Orthorhombic La3RhO7 from first principles

This crystal was derived from La3IrO7 (Cmcm) by replacing Ir by Rh.

How was it computed?
Structure relaxed by PBEsol in a DFT program. Relaxed separately: the machine-learned potential MACE-MPA-0.

Computing times, on virtual CPUs of a shared AMD EPYC server
Method | k-points | One run
PBEsol | 5×5×4 | 2.8 min on 1 CPU
r2SCAN | 5×5×4 | 82 s on 2 CPUs
HSE06 | 5×5×4 | 2.6 min on 16 CPUs
MACE-MPA-0 | n/a | under 1 s on 1 CPU
One run is the wall time to compute the 22-atom cell from scratch, at fixed geometry with those k-points, plus any analysis of its bands, orbitals and charges, which differs between methods.

PBEsol often misses the gap of magnetic compounds like this one. Bulk La3RhO7 was computed with parallel spins. At its relaxed geometry under PBEsol, one antiparallel start ends within 15 meV per magnetic atom, so the true order is left open.

Where are the atoms?
The crystal is orthorhombic (Cmcm). Its primitive cell in POSCAR format:
La3RhO7
1.0
5.5734 -3.6669 0
5.5734 3.6669 0
0 0 7.5403
O La Rh
14 6 2
Direct
0.5893 0.4107 0.25
0.4107 0.5893 0.75
0.0962 0.1631 0.25
0.9038 0.8369 0.75
0.1631 0.0962 0.75
0.8369 0.9038 0.25
0.8078 0.4424 0.544
0.1922 0.5576 0.456
0.1922 0.5576 0.044
0.8078 0.4424 0.956
0.4424 0.8078 0.456
0.5576 0.1922 0.544
0.5576 0.1922 0.956
0.4424 0.8078 0.044
0 0 0
0 0 0.5
0.8972 0.5393 0.25
0.1028 0.4607 0.75
0.5393 0.8972 0.75
0.4607 0.1028 0.25
0.5 0.5 0
0.5 0.5 0.5

What does the calculation predict?
Property | Method and value
Formation energy (eV/atom) | PBEsol gives −2.640, MACE-MPA-0 gives −2.756
Spin moment per atom (μB) | PBEsol gives 0.18
Volume per atom (Å³) | PBEsol gives 14.01, MACE-MPA-0 gives 14.54
Bulk modulus (GPa) | PBEsol gives 122, MACE-MPA-0 gives 105

It has no band gap in PBEsol, and the states at the Fermi level are mainly O p and Rh d.

What is known of its stability?
At 0 K, PBEsol finds no imaginary vibration at the zone centre, though r2SCAN in a DFT program finds a vibration that is very soft or unstable.